Relaxed structures: Zr2SnSSe5

Biaxial strain was applied to Zr2SnSSe5 in the (001) plane. Positive strain is tensile. Indices refer to the conventional cell of the ordered crystal (Cm). On the hexagonal axes of the simpler crystal in which S and Se aren't told apart, (001) is of the type {0001}. The atoms and the rest of the lattice relaxed, so that the only stress is the imposed one.

Zr2SnSSe5 (Cm), relaxed in rev-vdW-DF2 (VASP):
{"group": "Cm", "cell": {"a": 6.607, "b": 11.349, "c": 6.07, "beta": 90.61}, "sites": [["S", "2a", 0.497, 0.5, 0.2399], ["Se", "2a", 0.177, 0.5, 0.7373], ["Se", "4b", 0.0014, 0.3336, 0.2665], ["Se", "4b", 0.1584, 0.1737, 0.7389], ["Sn", "2a", 0.3334, 0, 0.9842], ["Zr", "4b", 0.3365, 0.3369, 0.014]]}

Zr2SnSSe5 (Cm), relaxed in BEEF-vdW (VASP):
{"group": "Cm", "cell": {"a": 6.681, "b": 11.456, "c": 6.695, "beta": 90.44}, "sites": [["S", "2a", 0.4942, 0.5, 0.2185], ["Se", "2a", 0.1798, 0.5, 0.7593], ["Se", "4b", 0.1589, 0.1735, 0.765], ["Se", "4b", 0.496, 0.1634, 0.2399], ["Sn", "2a", 0.3387, 0, 0.9743], ["Zr", "4b", 0.3387, 0.3377, 0.0191]]}

Zr2SnSSe5 (Cm), -0.8% biaxial strain in the (001) plane, relaxed in r2SCAN+D3(BJ) (VASP):
{"group": "Cm", "cell": {"a": 6.525, "b": 11.242, "c": 6.233, "beta": 90.47}, "sites": [["S", "2a", 0.4988, 0.5, 0.7681], ["Se", "2a", 0.3283, 0, 0.2543], ["Se", "4b", 0.0007, 0.3351, 0.7417], ["Se", "4b", 0.3379, 0.3294, 0.2532], ["Sn", "2a", 0.1674, 0.5, 0.0112], ["Zr", "4b", 0.1641, 0.164, 0.9884]]}

Zr2SnSSe5 (Cm), -0.8% biaxial strain in the (001) plane, relaxed in rev-vdW-DF2 (VASP):
{"group": "Cm", "cell": {"a": 6.555, "b": 11.259, "c": 6.169, "beta": 90.47}, "sites": [["S", "2a", 0.0016, 0, 0.7621], ["Se", "2a", 0.3215, 0, 0.2611], ["Se", "4b", 0.0003, 0.3348, 0.7354], ["Se", "4b", 0.3413, 0.3262, 0.2593], ["Sn", "2a", 0.1659, 0.5, 0.0193], ["Zr", "4b", 0.1638, 0.1635, 0.9841]]}

Zr2SnSSe5 (Cm), -0.8% biaxial strain in the (001) plane, relaxed in BEEF-vdW (VASP):
{"group": "Cm", "cell": {"a": 6.628, "b": 11.365, "c": 6.723, "beta": 90.43}, "sites": [["S", "2a", 0.0035, 0, 0.782], ["Se", "2a", 0.3211, 0, 0.2406], ["Se", "4b", 0.0029, 0.3362, 0.7585], ["Se", "4b", 0.3411, 0.3264, 0.2364], ["Sn", "2a", 0.1631, 0.5, 0.0229], ["Zr", "4b", 0.1622, 0.1629, 0.9824]]}

Zr2SnSSe5 (Cm), +0.8% biaxial strain in the (001) plane, relaxed in r2SCAN+D3(BJ) (VASP):
{"group": "Cm", "cell": {"a": 6.63, "b": 11.423, "c": 6.173, "beta": 90.57}, "sites": [["S", "2a", 0.0006, 0, 0.2305], ["Se", "2a", 0.1712, 0.5, 0.7473], ["Se", "4b", 0.1621, 0.1704, 0.7489], ["Se", "4b", 0.4987, 0.1645, 0.2558], ["Sn", "2a", 0.3331, 0, 0.9872], ["Zr", "4b", 0.3367, 0.3367, 0.0128]]}

Zr2SnSSe5 (Cm), +0.8% biaxial strain in the (001) plane, relaxed in rev-vdW-DF2 (VASP):
{"group": "Cm", "cell": {"a": 6.66, "b": 11.44, "c": 6.036, "beta": 90.7}, "sites": [["S", "2a", 0.0035, 0, 0.7605], ["Se", "2a", 0.3235, 0, 0.2621], ["Se", "4b", 0.3417, 0.3265, 0.2602], ["Se", "4b", 0.4987, 0.1663, 0.7346], ["Sn", "2a", 0.1663, 0.5, 0.0165], ["Zr", "4b", 0.163, 0.1627, 0.9856]]}

Zr2SnSSe5 (Cm), +0.8% biaxial strain in the (001) plane, relaxed in BEEF-vdW (VASP):
{"group": "Cm", "cell": {"a": 6.735, "b": 11.548, "c": 6.67, "beta": 90.56}, "sites": [["S", "2a", 0.011, 0, 0.7792], ["Se", "2a", 0.3178, 0, 0.242], ["Se", "4b", 0.0055, 0.3375, 0.7623], ["Se", "4b", 0.3418, 0.3268, 0.233], ["Sn", "2a", 0.1565, 0.5, 0.0318], ["Zr", "4b", 0.16, 0.1614, 0.9782]]}

Zr2SnSSe5 (Cm), +1.6% biaxial strain in the (001) plane, relaxed in r2SCAN+D3(BJ) (VASP):
{"group": "Cm", "cell": {"a": 6.683, "b": 11.514, "c": 6.142, "beta": 90.62}, "sites": [["S", "2a", 0.4997, 0.5, 0.7704], ["Se", "2a", 0.3292, 0, 0.2519], ["Se", "4b", 0.0014, 0.3356, 0.7454], ["Se", "4b", 0.3378, 0.3299, 0.25], ["Sn", "2a", 0.1669, 0.5, 0.0132], ["Zr", "4b", 0.1629, 0.163, 0.9868]]}

Zr2SnSSe5 (Cm), +1.6% biaxial strain in the (001) plane, relaxed in rev-vdW-DF2 (VASP):
{"group": "Cm", "cell": {"a": 6.713, "b": 11.531, "c": 6.003, "beta": 90.78}, "sites": [["S", "2a", 0.0041, 0, 0.7609], ["Se", "2a", 0.3238, 0, 0.2615], ["Se", "4b", 0.3418, 0.3266, 0.2592], ["Se", "4b", 0.4989, 0.1662, 0.7358], ["Sn", "2a", 0.1658, 0.5, 0.0177], ["Zr", "4b", 0.1625, 0.1622, 0.9849]]}

Zr2SnSSe5 (Cm), +1.6% biaxial strain in the (001) plane, relaxed in BEEF-vdW (VASP):
{"group": "Cm", "cell": {"a": 6.789, "b": 11.64, "c": 6.643, "beta": 90.77}, "sites": [["S", "2a", 0.4824, 0.5, 0.2241], ["Se", "2a", 0.1845, 0.5, 0.7558], ["Se", "4b", 0.1573, 0.1726, 0.7692], ["Se", "4b", 0.4936, 0.1618, 0.2355], ["Sn", "2a", 0.3493, 0, 0.9623], ["Zr", "4b", 0.341, 0.3394, 0.0242]]}

Zr2SnSSe5 (Cm), +1.6% biaxial strain in the (001) plane, other dimensions held, relaxed in r2SCAN+D3(BJ) (VASP):
{"group": "Cm", "cell": {"a": 6.683, "b": 11.514, "c": 6.204, "beta": 90.54}, "sites": [["S", "2a", 0.4999, 0.5, 0.7726], ["Se", "2a", 0.3289, 0, 0.2498], ["Se", "4b", 0.0017, 0.3357, 0.7475], ["Se", "4b", 0.3375, 0.3298, 0.2478], ["Sn", "2a", 0.1667, 0.5, 0.0135], ["Zr", "4b", 0.163, 0.163, 0.9867]]}

Zr2SnSSe5 (Cm), +1.6% biaxial strain in the (001) plane, other dimensions held, relaxed in rev-vdW-DF2 (VASP):
{"group": "Cm", "cell": {"a": 6.713, "b": 11.531, "c": 6.069, "beta": 90.61}, "sites": [["S", "2a", 0.0045, 0, 0.7635], ["Se", "2a", 0.3232, 0, 0.2593], ["Se", "4b", 0.3411, 0.3266, 0.2567], ["Se", "4b", 0.4996, 0.1661, 0.7383], ["Sn", "2a", 0.1656, 0.5, 0.0179], ["Zr", "4b", 0.1626, 0.1623, 0.9848]]}

Zr2SnSSe5 (Cm), +1.6% biaxial strain in the (001) plane, other dimensions held, relaxed in BEEF-vdW (VASP):
{"group": "Cm", "cell": {"a": 6.789, "b": 11.64, "c": 6.693, "beta": 90.5}, "sites": [["S", "2a", 0.0188, 0, 0.7774], ["Se", "2a", 0.3143, 0, 0.2427], ["Se", "4b", 0.0076, 0.3383, 0.7662], ["Se", "4b", 0.3417, 0.3274, 0.229], ["Sn", "2a", 0.1502, 0.5, 0.0379], ["Zr", "4b", 0.1591, 0.1606, 0.9758]]}
